Relaxed structures: SnSi5

In SnSi5, one Si atom in 20 (site 3 of 5) was replaced by B or Co. All runs used one cell of 24 atoms, in which the atoms and the lattice relaxed.

B substituting for Si (site 3 of 5) in SnSi5 (P3m1), 1 in 20, relaxed in PBEsol (VASP):
{"group": "P3m1", "cell": {"a": 7.787, "c": 9.728}, "sites": [["B", "1a", 0, 0, 0.4275], ["Si", "1a", 0, 0, 0.2194], ["Si", "1b", "1/3", "2/3", 0.8055], ["Si", "1c", "2/3", "1/3", 0.4998], ["Si", "1c", "2/3", "1/3", 0.7435], ["Si", "3d", 0.0045, 0.5022, 0.4287], ["Si", "3d", 0.1507, 0.3014, 0.4922], ["Si", "3d", 0.1648, 0.3296, 0.7336], ["Si", "3d", 0.33, 0.165, 0.8175], ["Si", "3d", 0.5004, 0.0009, 0.1896], ["Sn", "1b", "1/3", "2/3", 0.0725], ["Sn", "3d", 0.3214, 0.1607, 0.0823]]}

Co substituting for Si (site 3 of 5) in SnSi5 (P3m1), 1 in 20, relaxed in PBEsol (VASP):
{"group": "P3m1", "cell": {"a": 7.886, "c": 9.631}, "sites": [["Co", "1a", 0, 0, 0.449], ["Si", "1a", 0, 0, 0.2287], ["Si", "1b", "1/3", "2/3", 0.8064], ["Si", "1c", "2/3", "1/3", 0.499], ["Si", "1c", "2/3", "1/3", 0.7459], ["Si", "3d", 0.0026, 0.5013, 0.4278], ["Si", "3d", 0.1592, 0.3185, 0.4868], ["Si", "3d", 0.1652, 0.3305, 0.7332], ["Si", "3d", 0.3294, 0.1647, 0.8142], ["Si", "3d", 0.501, 0.002, 0.1861], ["Sn", "1b", "1/3", "2/3", 0.0763], ["Sn", "3d", 0.3197, 0.1599, 0.0835]]}
